Relaxed structures: Ge2Sb2SeTe4

Films of Ge2Sb2SeTe4 with (010) faces were cut to different thicknesses. Each has the bulk's composition, and bare surfaces. Indices refer to the conventional cell of the ordered crystal (Cm). The in-plane lattice was held at the bulk's, and all atoms relaxed.

Ge2Sb2SeTe4 (Cm), relaxed in r2SCAN:
{"group": "Cm", "cell": {"a": 13.459, "b": 5.995, "c": 9.465, "beta": 133.64}, "sites": [["Ge", "2a", 0.0776, 0, 0.3553], ["Ge", "2a", 0.4728, 0, 0.9729], ["Sb", "2a", 0.1817, 0.5, 0.7939], ["Sb", "2a", 0.3146, 0, 0.2012], ["Se", "2a", 0.2267, 0, 0.8335], ["Te", "2a", 0.0045, 0, 0.0075], ["Te", "2a", 0.1069, 0.5, 0.4042], ["Te", "2a", 0.3102, 0.5, 0.2167], ["Te", "2a", 0.4051, 0, 0.6148]]}

Ge2Sb2SeTe4 (Cm), relaxed in PBEsol:
{"group": "Cm", "cell": {"a": 13.257, "b": 5.913, "c": 9.315, "beta": 134.46}, "sites": [["Ge", "2a", 0.0873, 0, 0.3703], ["Ge", "2a", 0.4758, 0, 0.9763], ["Sb", "2a", 0.1883, 0.5, 0.8012], ["Sb", "2a", 0.3141, 0, 0.2002], ["Se", "2a", 0.2182, 0, 0.8181], ["Te", "2a", 0.0007, 0, 0.0029], ["Te", "2a", 0.112, 0.5, 0.4054], ["Te", "2a", 0.3069, 0.5, 0.2212], ["Te", "2a", 0.3968, 0, 0.6044]]}

The (010) surface of Ge2Sb2SeTe4 (Cm), 5.9 Å film, relaxed in r2SCAN:
18
Lattice="9.7106 0.012 0 -0.0189 9.6065 0 0 0 15.9565" pbc="T T F"
Te 8.792 2.895 6.288
Te 4.975 4.769 6.428
Te 1.026 6.887 6.465
Te 3.058 0.953 6.56
Sb 1.753 3.807 6.559
Sb 7.816 5.626 6.615
Ge 5.724 2.013 6.806
Se 6.915 8.771 6.856
Ge 9.377 9.491 6.886
Se 2.069 3.962 9.1
Ge 4.531 4.681 9.07
Ge 0.86 6.81 9.15
Sb 2.97 0.816 9.342
Te 7.904 5.763 9.397
Sb 6.599 8.616 9.397
Te 5.891 2.09 9.492
Te 0.11 9.567 9.528
Te 3.927 7.692 9.669

The (010) surface of Ge2Sb2SeTe4 (Cm), 5.9 Å film, relaxed in PBEsol:
18
Lattice="9.4624 0.0003 0 -0.0296 9.3145 0 0 0 15.9565" pbc="T T F"
Te 8.487 2.731 6.205
Te 4.764 4.651 6.345
Te 1.053 6.682 6.502
Te 2.914 0.791 6.572
Sb 1.743 3.66 6.593
Sb 7.635 5.556 6.628
Ge 5.627 1.94 6.775
Se 6.697 8.453 6.814
Ge 9.229 0 6.952
Ge 4.483 4.658 9.004
Se 1.981 3.796 9.142
Ge 0.881 6.597 9.181
Sb 2.918 0.899 9.328
Te 7.631 5.449 9.384
Sb 6.459 8.317 9.363
Te 5.799 2.025 9.454
Te 0.018 9.308 9.611
Te 3.741 7.388 9.752

The (010) surface of Ge2Sb2SeTe4 (Cm), 8.9 Å film, relaxed in r2SCAN:
27
Lattice="9.7106 0.012 0 -0.0189 9.6065 0 0 0 18.913" pbc="T T F"
Te 3.023 0.941 6.449
Te 8.785 2.749 6.439
Sb 7.957 6.198 6.514
Ge 5.521 2.208 6.619
Te 4.858 4.762 6.579
Te 1.024 6.635 6.624
Se 7.089 8.698 6.643
Ge 9.466 0.151 6.679
Sb 1.756 3.598 6.694
Sb 3.027 0.809 9.457
Te 5.919 1.99 9.457
Se 2.12 3.745 9.457
Ge 4.587 4.666 9.457
Te 7.834 5.682 9.457
Ge 0.736 6.776 9.457
Te 3.917 7.587 9.457
Sb 6.558 8.561 9.457
Te 0.112 9.514 9.457
Ge 9.466 0.151 12.234
Sb 1.756 3.598 12.219
Ge 5.521 2.208 12.294
Te 4.858 4.762 12.334
Te 1.024 6.635 12.289
Se 7.089 8.698 12.27
Sb 7.957 6.198 12.399
Te 3.023 0.941 12.464
Te 8.785 2.749 12.474

The (010) surface of Ge2Sb2SeTe4 (Cm), 8.9 Å film, relaxed in PBEsol:
27
Lattice="9.4624 0.0003 0 -0.0296 9.3145 0 0 0 18.913" pbc="T T F"
Te 8.515 2.713 6.386
Te 2.909 0.839 6.496
Sb 7.611 5.858 6.546
Te 4.781 4.602 6.622
Te 1.027 6.519 6.637
Ge 9.232 0.086 6.7
Ge 5.428 1.978 6.663
Sb 1.718 3.642 6.675
Se 6.808 8.418 6.681
Sb 2.92 0.952 9.457
Te 5.868 1.902 9.457
Se 2.065 3.745 9.457
Ge 4.596 4.704 9.457
Te 7.672 5.339 9.457
Ge 0.836 6.538 9.457
Te 3.724 7.336 9.457
Sb 6.429 8.276 9.457
Te 0.043 9.265 9.457
Ge 9.232 0.086 12.213
Sb 1.718 3.642 12.238
Se 6.808 8.418 12.232
Ge 5.428 1.978 12.25
Te 4.781 4.602 12.291
Te 1.027 6.519 12.276
Te 2.909 0.839 12.417
Sb 7.611 5.858 12.367
Te 8.515 2.713 12.527

The (010) surface of Ge2Sb2SeTe4 (Cm), 11.8 Å film, relaxed in r2SCAN:
36
Lattice="9.7106 0.012 0 -0.0189 9.6065 0 0 0 21.8696" pbc="T T F"
Te 8.804 2.903 6.15
Te 4.973 4.76 6.242
Te 3.048 0.977 6.335
Te 1.003 6.888 6.3
Sb 1.758 3.807 6.443
Sb 7.82 5.625 6.42
Ge 5.695 2.03 6.609
Se 6.93 8.762 6.675
Ge 9.376 9.455 6.712
Ge 4.555 4.68 8.92
Se 2.092 3.953 9
Ge 0.84 6.827 9.026
Sb 2.982 0.803 9.141
Te 7.891 5.784 9.229
Sb 6.599 8.616 9.228
Te 5.887 2.09 9.32
Te 3.935 7.684 9.445
Te 0.109 9.565 9.374
Te 8.799 2.887 12.425
Te 4.973 4.768 12.496
Te 1.022 6.887 12.55
Te 3.045 0.974 12.64
Sb 1.753 3.807 12.641
Sb 7.827 5.612 12.729
Ge 5.704 2.03 12.843
Se 6.938 8.762 12.869
Ge 9.401 9.489 12.95
Se 2.084 3.953 15.195
Ge 4.53 4.646 15.157
Ge 0.83 6.827 15.261
Sb 2.974 0.816 15.45
Sb 6.604 8.617 15.426
Te 7.894 5.786 15.534
Te 5.868 2.091 15.57
Te 0.108 9.557 15.627
Te 3.939 7.7 15.72

The (010) surface of Ge2Sb2SeTe4 (Cm), 11.8 Å film, relaxed in PBEsol:
36
Lattice="9.4624 0.0003 0 -0.0296 9.3145 0 0 0 21.8696" pbc="T T F"
Te 8.51 2.754 6.121
Te 4.746 4.638 6.332
Te 2.914 0.833 6.431
Te 1.008 6.682 6.445
Sb 7.648 5.569 6.531
Sb 1.758 3.65 6.635
Ge 5.6 1.966 6.708
Se 6.715 8.461 6.729
Ge 9.184 9.269 6.862
Ge 4.499 4.645 9.054
Sb 2.937 0.893 9.24
Se 2.002 3.783 9.231
Ge 0.853 6.61 9.197
Te 7.634 5.447 9.334
Sb 6.468 8.3 9.315
Te 5.79 2.006 9.428
Te 0.014 9.308 9.556
Te 3.748 7.404 9.694
Te 8.494 2.747 12.176
Te 4.76 4.651 12.313
Te 1.044 6.663 12.442
Te 2.917 0.79 12.536
Sb 1.752 3.642 12.554
Sb 7.653 5.55 12.629
Se 6.719 8.441 12.639
Ge 5.599 1.953 12.672
Ge 9.216 9.303 12.816
Ge 4.467 4.611 15.007
Se 1.999 3.803 15.141
Ge 0.854 6.623 15.162
Sb 6.474 8.307 15.235
Sb 2.932 0.911 15.339
Te 5.754 2.025 15.424
Te 7.631 5.49 15.439
Te 0 9.295 15.537
Te 3.764 7.411 15.748
